Computed properties of LiNb4O5F (P4/mmm)

LiNb4O5F was modelled from KNb4O5F (P4/mmm) by replacing K by Li.

VASP relaxed the cell in r2SCAN, with PBE PAW potentials (Li_sv, O, F, Nb_sv), a 520 eV cutoff, Gaussian smearing of 0.1 eV. A copy was also relaxed with the machine-learned potential SevenNet-l3i5.

Computing times, on virtual CPUs of a shared Intel Xeon server
Method | k-points | One run
r2SCAN (VASP) | 8×8×4 | 4.3 min on 4 CPUs
SCAN (VASP) | 8×8×4 | 12 min on 2 CPUs
SevenNet-l3i5 | n/a | under 1 s on 1 CPU
One run is the wall time to compute the 11-atom cell from scratch, at fixed geometry with those k-points, plus any analysis of its bands, orbitals and charges, which differs between methods.

A machine-learned potential finds that this structure, once disturbed, distorts and gains at least 49 meV per atom. The density of states is a broadened average over interpolated bands, and can be 20% or more from the value at the Fermi level itself. The k-mesh alone can make changes of about 3% in the density of states, so its trend here is hardly resolved.

The crystal is tetragonal, P4/mmm (No. 123), with a = 4.151 Å, c = 8.191 Å. Its sites are O 4i (0, 1/2, 0.258), 1a (0, 0, 0); F 1d (1/2, 1/2, 1/2); Li 1b (0, 0, 1/2); Nb 2h (1/2, 1/2, 0.242), 2f (0, 1/2, 0).

Property | r2SCAN | SevenNet-l3i5
Formation energy (eV/atom) | −2.471 | −2.177
Volume per atom (Å³) | 12.83 | 13.29
Bulk modulus (GPa) | n/a | 159
Density of states within 0.4 eV of E_F (states/eV per atom) | 0.20 | n/a

It has no band gap in r2SCAN, and the states at the Fermi level are mainly Nb d.

At 0 K, SevenNet-l3i5 finds it unstable, with imaginary vibration at the zone centre (down to 188i cm⁻¹).